Orthorhombic Sr2Au2Bi from first principles

The starting structure is a calculated one from the Open Quantum Materials Database.

r2SCAN: meta-GGA DFT (our DFT code), gave the structure
HSE06: hybrid DFT (our DFT code), relaxed for itself
PBEsol: plane-wave DFT (our DFT code), relaxed for itself
RPA@r2SCAN: random-phase approximation (VASP), at the r2SCAN geometry

Computing times, on virtual CPUs of a shared AMD EPYC server
Method | k-points | One run
r2SCAN (our DFT code) | 9×9×10 | 93 s on 1 CPU
r2SCAN (VASP) | 9×9×10 | not given
PBEsol (our DFT code) | 9×9×10 | 65 s on 1 CPU
mBEEF (VASP) | 9×9×10 | not given
r2SCAN+SOC (our DFT code) | 9×9×10 | 92 s on 2 CPUs
HSE06 (our DFT code) | 9×9×10 | 47 s on 12 CPUs
HSEsol (our DFT code) | 9×9×10 | 42 s on 12 CPUs
RPA@r2SCAN (VASP) | n/a | not given
One run is the wall time to compute the 5-atom cell from scratch, at fixed geometry with those k-points, plus any analysis of its bands, orbitals and charges, which differs between methods. The RPA's time for a cell covers about twenty starts of its program, on the primitive cell and several k-meshes, which count as one run.

The RPA's numerical error is about 5 meV per atom in a crystal with a clear gap and 15 in one without, or at times three times that, so it doesn't resolve smaller differences. HSE06 tends to make a metal's bands too wide and its moments too large, so a GGA is often nearer to measurement. The density of states is a broadened average over interpolated bands, and can be 20% or more from the value at the Fermi level itself.

The crystal is orthorhombic (Cmmm). Its primitive cell in extended XYZ format, in Å:
5
Lattice="2.3714 -7.7293 0 2.3714 7.7293 0 0 0 3.8853" pbc="T T T"
Sr 2.371 -5.751 0
Sr 2.371 5.751 0
Au 2.371 -3.123 1.943
Au 2.371 3.123 1.943
Bi 2.371 0 1.943

At 0 K, PBEsol finds no imaginary vibration at the zone centre, though the machine-learned potential MACE-MPA-0 finds a vibration that is very soft or unstable. In RPA@r2SCAN (VASP), at the r2SCAN geometry, another structure, of space group Immm, lies 57 meV/atom higher.

Formation energy (eV/atom): r2SCAN gives −0.892, HSE06 gives −0.811, PBEsol gives −0.791, RPA@r2SCAN gives −0.826
Volume per atom (Å³): r2SCAN gives 28.49, HSE06 gives 28.69, PBEsol gives 27.42
Density of states at E_F (states/eV per atom): r2SCAN gives 0.27, HSE06 gives 0.24, PBEsol gives 0.28
Highest phonon at Γ (cm⁻¹): PBEsol gives 128

It has no band gap in r2SCAN. It has none in HSE06 or HSEsol either.